Relaxed structures: Mg4Pd3

In Mg4Pd3, one Pd atom in 12 was replaced by Li, Cu or Ag. All runs used one cell of 28 atoms, in which the atoms and the lattice relaxed.

Mg4Pd3 (R-3), relaxed in r2SCAN:
{"group": "R-3", "cell": {"a": 11.95, "c": 5.551}, "sites": [["Mg", "3a", 0, 0, 0], ["Mg", "3b", 0, 0, 0.5], ["Mg", "18f", 0.051, 0.8007, 0.1756], ["Pd", "18f", 0.0499, 0.8174, 0.6794]]}

Mg4Pd3 (R-3), relaxed in PBEsol:
{"group": "R-3", "cell": {"a": 11.91, "c": 5.526}, "sites": [["Mg", "3a", 0, 0, 0], ["Mg", "3b", 0, 0, 0.5], ["Mg", "18f", 0.0511, 0.8007, 0.1758], ["Pd", "18f", 0.0504, 0.8175, 0.6789]]}

Mg4Pd3 (R-3), relaxed in HSE06:
{"group": "R-3", "cell": {"a": 11.993, "c": 5.575}, "sites": [["Mg", "3a", 0, 0, 0], ["Mg", "3b", 0, 0, 0.5], ["Mg", "18f", 0.0513, 0.8001, 0.1759], ["Pd", "18f", 0.0502, 0.8183, 0.6805]]}

Li substituting for Pd in Mg4Pd3 (R-3), 1 in 12, relaxed in r2SCAN:
28
Lattice="6.0046 -3.4707 3.6995 -5.9959 -3.4521 3.7028 0.0118 -6.9422 -3.7192" pbc="T T T"
Mg -0.052 -6.961 -0.938
Pd 1.74 -8.818 0.037
Pd 0.81 -4.561 0.039
Pd -2.516 -7.475 0.08
Mg -0.798 -9.523 0.832
Mg -5.151 -7.75 0.943
Mg 2.718 -6.404 0.93
Mg -1.801 -4.867 0.875
Mg 3.296 -10.938 0.965
Mg 1.791 -2.132 0.961
Li -3.428 -9.813 1.822
Pd 4.318 -8.518 1.76
Mg 0.02 -6.941 1.821
Pd -0.797 -2.415 1.772
Pd 0.812 -11.463 1.919
Pd -4.309 -5.348 1.923
Pd 3.532 -3.99 1.931
Mg -1.755 -11.819 2.726
Mg 5.119 -6.103 2.719
Mg -3.301 -2.932 2.68
Mg 1.824 -9.005 2.818
Mg -2.671 -7.375 2.845
Mg 0.903 -4.337 2.819
Pd -0.815 -9.321 3.595
Pd 2.511 -6.416 3.634
Pd -1.686 -4.979 3.654
Mg 5.953 -3.525 3.663
Mg 0.015 -6.919 4.599

Li substituting for Pd in Mg4Pd3 (R-3), 1 in 12, relaxed in PBEsol:
28
Lattice="5.9783 -3.459 3.6806 -5.974 -3.4399 3.6915 0.0144 -6.9199 -3.7056" pbc="T T T"
Mg -0.045 -6.939 -0.937
Pd 1.738 -8.792 0.035
Pd 0.801 -4.542 0.037
Pd -2.503 -7.45 0.075
Mg -0.796 -9.49 0.827
Mg -5.128 -7.726 0.944
Mg 2.705 -6.384 0.921
Mg -1.796 -4.848 0.87
Mg 3.283 -10.902 0.96
Mg 1.784 -2.125 0.956
Li -3.409 -9.779 1.817
Pd 4.295 -8.492 1.752
Mg 0.017 -6.915 1.812
Pd -0.791 -2.41 1.768
Pd 0.803 -11.421 1.907
Pd -4.287 -5.328 1.914
Pd 3.514 -3.982 1.918
Mg -1.751 -11.779 2.714
Mg 5.098 -6.084 2.702
Mg -3.29 -2.92 2.672
Mg 1.814 -8.975 2.805
Mg -2.665 -7.354 2.834
Mg 0.897 -4.321 2.808
Pd -0.809 -9.294 3.584
Pd 2.5 -6.389 3.62
Pd -1.686 -4.964 3.641
Mg 5.925 -3.514 3.643
Mg 0.011 -6.896 4.579

Li substituting for Pd in Mg4Pd3 (R-3), 1 in 12, relaxed in HSE06:
28
Lattice="6.0257 -3.4845 3.7092 -6.0188 -3.4653 3.7159 0.0131 -6.972 -3.7332" pbc="T T T"
Mg -0.06 -6.992 -0.944
Pd 1.747 -8.844 0.036
Pd 0.808 -4.59 0.04
Pd -2.525 -7.514 0.085
Mg -0.796 -9.57 0.83
Mg -5.173 -7.771 0.946
Mg 2.736 -6.427 0.933
Mg -1.811 -4.883 0.877
Mg 3.301 -10.983 0.965
Mg 1.799 -2.149 0.963
Li -3.447 -9.846 1.825
Pd 4.336 -8.558 1.758
Mg 0.022 -6.973 1.822
Pd -0.794 -2.419 1.775
Pd 0.809 -11.519 1.929
Pd -4.325 -5.362 1.934
Pd 3.55 -4.008 1.938
Mg -1.765 -11.866 2.733
Mg 5.137 -6.134 2.727
Mg -3.306 -2.943 2.683
Mg 1.837 -9.047 2.826
Mg 0.906 -4.35 2.828
Mg -2.688 -7.4 2.857
Pd -0.816 -9.351 3.598
Pd 2.515 -6.439 3.64
Pd -1.694 -5 3.665
Mg 5.977 -3.541 3.671
Mg 0.014 -6.948 4.61

Cu substituting for Pd in Mg4Pd3 (R-3), 1 in 12, relaxed in r2SCAN:
28
Lattice="5.9975 -3.4422 3.6952 -5.9799 -3.4349 3.6736 -0.0025 -6.8998 -3.7055" pbc="T T T"
Mg 0.015 -6.892 -0.948
Pd 1.705 -8.778 0.056
Pd -2.483 -7.424 0.065
Pd 0.808 -4.491 0.056
Mg -0.87 -9.479 0.846
Mg -5.094 -7.753 0.946
Mg 2.702 -6.361 0.877
Mg -1.798 -4.832 0.86
Mg 3.289 -10.873 0.969
Mg 1.802 -2.04 0.968
Cu -3.469 -9.772 1.764
Pd 4.308 -8.454 1.758
Mg 0.012 -6.896 1.819
Pd -0.798 -2.397 1.774
Pd 0.793 -11.39 1.902
Pd -4.29 -5.333 1.898
Pd 3.506 -3.949 1.917
Mg -1.803 -11.707 2.685
Mg 5.111 -6.038 2.712
Mg -3.301 -2.924 2.722
Mg 1.819 -8.955 2.807
Mg -2.678 -7.398 2.806
Mg 0.9 -4.298 2.806
Pd -0.788 -9.293 3.591
Pd 2.502 -6.371 3.619
Pd -1.671 -4.994 3.607
Mg 5.952 -3.444 3.678
Mg 0.017 -6.891 4.591

Cu substituting for Pd in Mg4Pd3 (R-3), 1 in 12, relaxed in PBEsol:
28
Lattice="5.9784 -3.4276 3.6811 -5.9591 -3.4188 3.6582 -0.002 -6.8744 -3.6957" pbc="T T T"
Mg 0.018 -6.865 -0.949
Pd 1.704 -8.744 0.051
Pd -2.473 -7.398 0.057
Pd 0.802 -4.467 0.053
Mg -0.864 -9.442 0.838
Mg -5.075 -7.721 0.94
Mg 2.694 -6.336 0.87
Mg -1.791 -4.812 0.852
Mg 3.278 -10.83 0.961
Mg 1.795 -2.031 0.965
Pd 4.292 -8.42 1.749
Cu -3.452 -9.727 1.754
Mg 0.013 -6.869 1.808
Pd -0.793 -2.389 1.771
Pd 0.787 -11.342 1.889
Pd -4.268 -5.311 1.885
Pd 3.492 -3.937 1.905
Mg -1.799 -11.658 2.668
Mg 5.095 -6.013 2.699
Mg -3.29 -2.91 2.71
Mg 1.817 -8.918 2.794
Mg -2.667 -7.369 2.793
Mg 0.897 -4.281 2.797
Pd -0.778 -9.26 3.578
Pd 2.498 -6.34 3.607
Pd -1.668 -4.975 3.593
Mg 5.928 -3.428 3.661
Mg 0.02 -6.864 4.571

Cu substituting for Pd in Mg4Pd3 (R-3), 1 in 12, relaxed in HSE06:
28
Lattice="6.0351 -3.4524 3.7057 -6.0109 -3.4352 3.6827 0.0028 -6.9281 -3.732" pbc="T T T"
Mg 0.007 -6.918 -0.962
Pd 1.724 -8.792 0.042
Pd -2.49 -7.455 0.059
Pd 0.808 -4.516 0.056
Mg -0.855 -9.514 0.827
Mg -5.125 -7.76 0.936
Mg 2.733 -6.38 0.882
Mg -1.811 -4.841 0.854
Mg 3.307 -10.908 0.956
Mg 1.817 -2.059 0.965
Pd 4.342 -8.488 1.75
Cu -3.483 -9.79 1.76
Mg 0.019 -6.916 1.814
Pd -0.798 -2.394 1.772
Pd 0.801 -11.435 1.897
Pd -4.309 -5.338 1.896
Pd 3.536 -3.963 1.924
Mg -1.802 -11.741 2.68
Mg 5.146 -6.066 2.712
Mg -3.31 -2.928 2.721
Mg 1.844 -8.986 2.803
Mg -2.694 -7.405 2.811
Mg 0.912 -4.301 2.813
Pd -0.779 -9.308 3.582
Pd 2.518 -6.384 3.623
Pd -1.67 -5.01 3.609
Mg 5.986 -3.461 3.687
Mg 0.025 -6.908 4.598

Ag substituting for Pd in Mg4Pd3 (R-3), 1 in 12, relaxed in r2SCAN:
28
Lattice="6.0025 -3.4735 3.6859 -5.9994 -3.4454 3.7071 0.0228 -6.9419 -3.7179" pbc="T T T"
Mg -0.044 -6.956 -0.931
Pd 1.739 -8.824 0.033
Pd 0.803 -4.546 0.048
Pd -2.508 -7.463 0.079
Mg -0.808 -9.525 0.833
Mg 2.721 -6.404 0.906
Mg -1.802 -4.864 0.872
Mg 3.321 -10.933 0.954
Mg -5.144 -7.751 0.952
Mg 1.802 -2.119 0.955
Ag -3.47 -9.851 1.782
Pd 4.315 -8.509 1.761
Mg 0.017 -6.928 1.837
Pd -0.794 -2.42 1.771
Pd 0.826 -11.455 1.903
Pd -4.302 -5.348 1.918
Pd 3.526 -3.989 1.919
Mg -1.747 -11.811 2.725
Mg 5.125 -6.088 2.707
Mg -3.298 -2.929 2.684
Mg 1.821 -9.006 2.802
Mg -2.68 -7.393 2.841
Mg 0.904 -4.329 2.815
Pd -0.8 -9.319 3.593
Pd 2.508 -6.412 3.618
Pd -1.68 -4.998 3.638
Mg 5.99 -3.505 3.676
Mg 0.012 -6.919 4.611

Ag substituting for Pd in Mg4Pd3 (R-3), 1 in 12, relaxed in PBEsol:
28
Lattice="5.9823 -3.4576 3.673 -5.9765 -3.4297 3.6895 0.0212 -6.9136 -3.7058" pbc="T T T"
Mg -0.04 -6.927 -0.931
Pd 1.738 -8.786 0.029
Pd 0.796 -4.521 0.045
Pd -2.501 -7.435 0.071
Mg -0.808 -9.484 0.826
Mg 3.309 -10.887 0.949
Mg -5.123 -7.72 0.947
Mg 2.711 -6.377 0.9
Mg -1.796 -4.842 0.865
Mg 1.797 -2.108 0.952
Ag -3.454 -9.804 1.774
Pd 4.296 -8.474 1.756
Mg 0.017 -6.897 1.828
Pd -0.787 -2.414 1.765
Pd 0.819 -11.402 1.89
Pd -4.281 -5.324 1.903
Pd 3.512 -3.976 1.908
Mg -1.742 -11.759 2.709
Mg 5.107 -6.062 2.694
Mg -3.285 -2.915 2.675
Mg 1.816 -8.966 2.789
Mg -2.671 -7.364 2.826
Mg 0.902 -4.308 2.804
Pd -0.792 -9.283 3.579
Pd 2.502 -6.378 3.607
Pd -1.677 -4.978 3.624
Mg 5.968 -3.49 3.662
Mg 0.014 -6.889 4.591

Ag substituting for Pd in Mg4Pd3 (R-3), 1 in 12, relaxed in HSE06:
28
Lattice="6.0248 -3.4927 3.6894 -6.0267 -3.456 3.7267 0.0327 -6.9762 -3.7337" pbc="T T T"
Mg -0.047 -6.99 -0.937
Pd 1.753 -8.855 0.026
Pd 0.804 -4.579 0.048
Pd -2.512 -7.504 0.087
Mg -0.799 -9.577 0.829
Mg 3.333 -10.985 0.949
Mg 2.745 -6.434 0.908
Mg -1.811 -4.88 0.876
Mg -5.166 -7.773 0.959
Mg 1.812 -2.141 0.955
Ag -3.482 -9.889 1.789
Pd 4.336 -8.557 1.758
Mg 0.021 -6.962 1.839
Pd -0.792 -2.423 1.772
Pd 0.83 -11.518 1.908
Pd -4.32 -5.362 1.93
Pd 3.547 -4.012 1.925
Mg -1.749 -11.864 2.735
Mg 5.147 -6.127 2.707
Mg -3.305 -2.939 2.689
Mg 1.837 -9.055 2.805
Mg 0.907 -4.343 2.822
Mg -2.696 -7.418 2.856
Pd -0.798 -9.352 3.595
Pd 2.511 -6.439 3.621
Pd -1.689 -5.023 3.651
Mg 6.014 -3.53 3.678
Mg 0.01 -6.95 4.623
